Relaxed structures: Mg2SnSiO6

In Mg2SnSiO6, every Mg atom was replaced by Cu, Zn or Cd. Each began in the structure of Mg2SnSiO6, and the atoms and the lattice relaxed within its symmetry.

Cu2SnSiO6 (R3), spin-polarized, unstable to distortion according to a learned potential, relaxed in PBEsol (VASP):
{"group": "R3", "cell": {"a": 5.068, "c": 13.558}, "sites": [["Cu", "3a", 0, 0, 0.3606], ["Cu", "3a", 0, 0, 0.6373], ["O", "9b", 0.0073, 0.2831, 0.2437], ["O", "9b", 0.0449, 0.6938, 0.7557], ["Si", "3a", 0, 0, 0.1547], ["Sn", "3a", 0, 0, 0.8493]]}

Cd2SnSiO6 (R3), relaxed in PBEsol (VASP):
{"group": "R3", "cell": {"a": 5.228, "c": 14.805}, "sites": [["Cd", "3a", 0, 0, 0.3653], ["Cd", "3a", 0, 0, 0.63], ["O", "9b", 0.0172, 0.2847, 0.763], ["O", "9b", 0.021, 0.6188, 0.5729], ["Si", "3a", 0, 0, 0.8412], ["Sn", "3a", 0, 0, 0.1559]]}

Cd2SnSiO6 (R3), held on the lattice of Mg2SnSiO6, relaxed in PBEsol (VASP):
{"group": "R3", "cell": {"a": 5.043, "c": 13.624}, "sites": [["Cd", "3a", 0, 0, 0.3785], ["Cd", "3a", 0, 0, 0.6335], ["O", "9b", 0.0686, 0.3855, 0.9068], ["O", "9b", 0.077, 0.7235, 0.7543], ["Si", "3a", 0, 0, 0.1569], ["Sn", "3a", 0, 0, 0.8479]]}
